Relaxed structures: CsBiS2

In CsBiS2, every Cs atom was replaced by K or Rb. Each began in the structure of CsBiS2, and the atoms and the lattice relaxed within its symmetry.

CsBiS2 (R3m), relaxed in PBEsol+D3(BJ) (GPAW):
{"group": "R3m", "cell": {"a": 4.067, "c": 23.854}, "sites": [["Bi", "3a", 0, 0, 0.1684], ["Cs", "3a", 0, 0, 0.0003], ["S", "3a", 0, 0, 0.567], ["S", "3a", 0, 0, 0.7697]]}

CsBiS2 (R3m), relaxed in optB88-vdW (SIESTA):
{"group": "R3m", "cell": {"a": 4.21, "c": 24.35}, "sites": [["Bi", "3a", 0, 0, 0.1686], ["Cs", "3a", 0, 0, 0.9999], ["S", "3a", 0, 0, 0.5671], ["S", "3a", 0, 0, 0.7698]]}

KBiS2 (R3m), relaxed in r2SCAN (VASP):
{"group": "R3m", "cell": {"a": 4.102, "c": 22.637}, "sites": [["Bi", "3a", 0, 0, 0.8314], ["K", "3a", 0, 0, 0.0002], ["S", "3a", 0, 0, 0.2351], ["S", "3a", 0, 0, 0.4279]]}

KBiS2 (R3m), relaxed in PBEsol (Quantum ESPRESSO):
{"group": "R3m", "cell": {"a": 4.066, "c": 22.425}, "sites": [["Bi", "3a", 0, 0, 0.1686], ["K", "3a", 0, 0, 0.9997], ["S", "3a", 0, 0, 0.5727], ["S", "3a", 0, 0, 0.7644]]}

KBiS2 (R3m), relaxed in PBEsol+D3(BJ) (GPAW):
{"group": "R3m", "cell": {"a": 4.005, "c": 22.076}, "sites": [["Bi", "3a", 0, 0, 0.8314], ["K", "3a", 0, 0, 0.0001], ["S", "3a", 0, 0, 0.2371], ["S", "3a", 0, 0, 0.426]]}

KBiS2 (R3m), relaxed in HSE06 (VASP):
{"group": "R3m", "cell": {"a": 4.095, "c": 22.681}, "sites": [["Bi", "3a", 0, 0, 0.8314], ["K", "3a", 0, 0, 0.0004], ["S", "3a", 0, 0, 0.2342], ["S", "3a", 0, 0, 0.4286]]}

KBiS2 (R3m), relaxed in optB88-vdW (SIESTA):
{"group": "R3m", "cell": {"a": 4.138, "c": 22.637}, "sites": [["Bi", "3a", 0, 0, 0.8314], ["K", "3a", 0, 0, 0.0003], ["S", "3a", 0, 0, 0.2368], ["S", "3a", 0, 0, 0.4262]]}

RbBiS2 (R3m), relaxed in PBEsol+D3(BJ) (GPAW):
{"group": "R3m", "cell": {"a": 4.039, "c": 22.883}, "sites": [["Bi", "3a", 0, 0, 0.1685], ["Rb", "3a", 0, 0, 0.0001], ["S", "3a", 0, 0, 0.5705], ["S", "3a", 0, 0, 0.7663]]}

RbBiS2 (R3m), relaxed in optB88-vdW (SIESTA):
{"group": "R3m", "cell": {"a": 4.176, "c": 23.428}, "sites": [["Bi", "3a", 0, 0, 0.8314], ["Rb", "3a", 0, 0, 0.0002], ["S", "3a", 0, 0, 0.2335], ["S", "3a", 0, 0, 0.4296]]}

RbBiS2 (R3m), held on the lattice of CsBiS2, relaxed in r2SCAN (VASP):
{"group": "R3m", "cell": {"a": 4.174, "c": 24.491}, "sites": [["Bi", "3a", 0, 0, 0.8315], ["Rb", "3a", 0, 0, 0.0003], ["S", "3a", 0, 0, 0.2298], ["S", "3a", 0, 0, 0.433]]}

RbBiS2 (R3m), held on the lattice of CsBiS2, relaxed in PBEsol (Quantum ESPRESSO):
{"group": "R3m", "cell": {"a": 4.132, "c": 24.062}, "sites": [["Bi", "3a", 0, 0, 0.1685], ["Rb", "3a", 0, 0, 0.9996], ["S", "3a", 0, 0, 0.5679], ["S", "3a", 0, 0, 0.7693]]}

RbBiS2 (R3m), held on the lattice of CsBiS2, relaxed in PBEsol+D3(BJ) (GPAW):
{"group": "R3m", "cell": {"a": 4.067, "c": 23.855}, "sites": [["Bi", "3a", 0, 0, 0.8315], ["Rb", "3a", 0, 0, 0.0001], ["S", "3a", 0, 0, 0.2319], ["S", "3a", 0, 0, 0.4312]]}

RbBiS2 (R3m), held on the lattice of CsBiS2, relaxed in HSE06 (VASP):
{"group": "R3m", "cell": {"a": 4.167, "c": 24.396}, "sites": [["Bi", "3a", 0, 0, 0.1685], ["Rb", "3a", 0, 0, 0.9995], ["S", "3a", 0, 0, 0.5666], ["S", "3a", 0, 0, 0.7709]]}

RbBiS2 (R3m), held on the lattice of CsBiS2, relaxed in optB88-vdW (SIESTA):
{"group": "R3m", "cell": {"a": 4.21, "c": 24.351}, "sites": [["Bi", "3a", 0, 0, 0.8314], ["Rb", "3a", 0, 0, 0.0003], ["S", "3a", 0, 0, 0.2317], ["S", "3a", 0, 0, 0.4311]]}
